Orthorhombic RuPtAl2 from first principles

This crystal was modelled from RuPtAl2 (P4/mmm) by rearranging the Ru and Pt atoms into a pattern of space group Fmm2.

Structure relaxed by r2SCAN in the program VASP. Also run on that structure: the hybrid HSE06 (VASP). Relaxed separately: PBEsol (VASP).

Computing times, on virtual CPUs of a shared Intel Xeon server
Method | k-points | One run
r2SCAN (VASP) | 6×6×6 | not given
r2SCAN (GPAW) | 6×6×6 | 9.2 min on 8 CPUs
PBEsol (VASP) | 6×6×6 | not given
mBEEF (VASP) | 6×6×6 | not given
r2SCAN+rVV10 (VASP) | 6×6×6 | not given
HSE06 (VASP) | 6×6×6 | not given
PBEsol+DMFT (w2dynamics) | 6×6×6 | not given
One run is the wall time to compute the 16-atom cell from scratch, at fixed geometry with those k-points, plus any analysis of its bands, orbitals and charges, which differs between methods. HSE06 (VASP) takes its exact exchange from every second k-point along each axis. DMFT's k-points and times are for primitive cells, which can have fewer atoms, and one run covers its bands and all the iterations of its loop.

HSE06 tends to make a metal's bands too wide and its moments too large, so a GGA is often nearer to measurement. The density of states is a broadened average over interpolated bands, and can be 20% or more from the value at the Fermi level itself.

The crystal is orthorhombic (Fmm2). Its primitive cell in POSCAR format:
RuPtAl2
1.0
0 0 6.0445
4.2782 4.2782 3.0222
-4.2122 4.2122 -3.0222
Al Ru Pt
8 4 4
Direct
0.2374 0.2502 0.2422
0.2551 0.753 0.7577
0.7546 0.2502 0.2422
0.7495 0.753 0.7577
0.0026 0.247 0.7577
0.9876 0.7498 0.2422
0.5081 0.247 0.7577
0.5048 0.7498 0.2422
0.0025 0.9955 0.0004
0.0018 0.5 0.5036
0.498 0.0045 0.0004
0.7483 0.5 0.9967
0.4999 0.5 0.4997
0.7521 0.9956 0.4997
0.25 0.5 0.0001
0.2477 0.0044 0.4997

Property | Method and value
Formation energy (eV/atom) | r2SCAN gives −0.993, PBEsol gives −0.904
Volume per atom (Å³) | r2SCAN gives 13.62, PBEsol gives 13.54
Density of states within 0.4 eV of E_F (states/eV per atom) | r2SCAN gives 0.22, HSE06 gives 0.16, PBEsol gives 0.25

It has no band gap in r2SCAN, and the states at the Fermi level are mainly Ru d and Pt d. It has none in HSE06 either. Dynamical mean-field theory (PBEsol+DMFT in w2dynamics; U = 4.7 eV and J = 0.62 eV on Ru d) describes the paramagnet at 600 K. Such results depend on U and J. The paramagnet is a Fermi liquid. It has a mass enhancement of 1.1 and no large unscreened d moment.

At 0 K, the machine-learned potential PET-MAD-S 1.6 finds no imaginary vibration at the zone centre. In r2SCAN another ordering, of space group P4/mmm, lies 31 meV/atom lower.